Computed properties of NbAg2Au2 (Cm)

This crystal was derived from NbAu4 (I4/m) by replacing 50% of the Au by Ag in an ordered pattern.

Our DFT code relaxed the cell in r2SCAN, with our DFT code's soft PAW datasets, plane waves to 500 eV, Gaussian smearing of 0.1 eV. A copy was also relaxed with the hybrid HSE06 (our DFT code) and PBEsol (our DFT code).

Computing times, on virtual CPUs of a shared AMD EPYC server
Method | k-points | One run
r2SCAN (our DFT code) | 10×10×10 | 3.3 min on 1 CPU
r2SCAN (VASP) | 10×10×10 | not given
PBEsol (our DFT code) | 10×10×10 | 1.8 min on 1 CPU
r2SCAN+SOC (our DFT code) | 10×10×10 | 2 min on 4 CPUs
HSE06 (our DFT code) | 8×8×8 | 87 s on 6 CPUs
PBEsol+DMFT (w2dynamics) | 10×10×10 | not given
One run is the wall time to compute the 5-atom cell from scratch, at fixed geometry with those k-points, plus any analysis of its bands, orbitals and charges, which differs between methods. DMFT's k-points and times are for primitive cells, which can have fewer atoms, and one run covers its bands and all the iterations of its loop.

HSE06 tends to make a metal's bands too wide and its moments too large, so a GGA is often nearer to measurement. The density of states is a broadened average over interpolated bands, and can be 20% or more from the value at the Fermi level itself.

The crystal is monoclinic (Cm). Its primitive cell in fractional coordinates:
a, b, c = 4.997, 4.997, 5.003 Å; α, β, γ = 100.57°, 99.88°, 130.13°
Nb 0.9849 0.0014 0.9862
Au 0.2048 0.3883 0.5931
Au 0.6076 0.2095 0.8171
Ag 0.801 0.5975 0.3985
Ag 0.4017 0.8034 0.2051

Formation energy (eV/atom): r2SCAN gives 0.092, HSE06 gives 0.142, PBEsol gives 0.057
Volume per atom (Å³): r2SCAN gives 17.33, HSE06 gives 17.32, PBEsol gives 16.84
Bulk modulus (GPa): HSE06 gives 144, PBEsol gives 164
Density of states within 0.4 eV of E_F (states/eV per atom): r2SCAN gives 0.71, HSE06 gives 0.56, PBEsol gives 0.76
Shear modulus (GPa): HSE06 gives 36, PBEsol gives 40
Debye temperature from elasticity (K): HSE06 gives 214, PBEsol gives 223

It has no band gap in r2SCAN. It has none in HSE06 either. VdW-DF2 in the program VASP disagrees on the volume per atom, giving 19.72 Å³. Dynamical mean-field theory (PBEsol+DMFT in w2dynamics; U = 3 eV and J = 0.48 eV on Nb d) describes the paramagnet at 600 K. Such results depend on U and J. The paramagnet is a Fermi liquid. It has a mass enhancement of 1.3 and no large unscreened d moment.

At 0 K, r2SCAN finds no imaginary vibration at the zone centre. In r2SCAN it is unstable against its elements.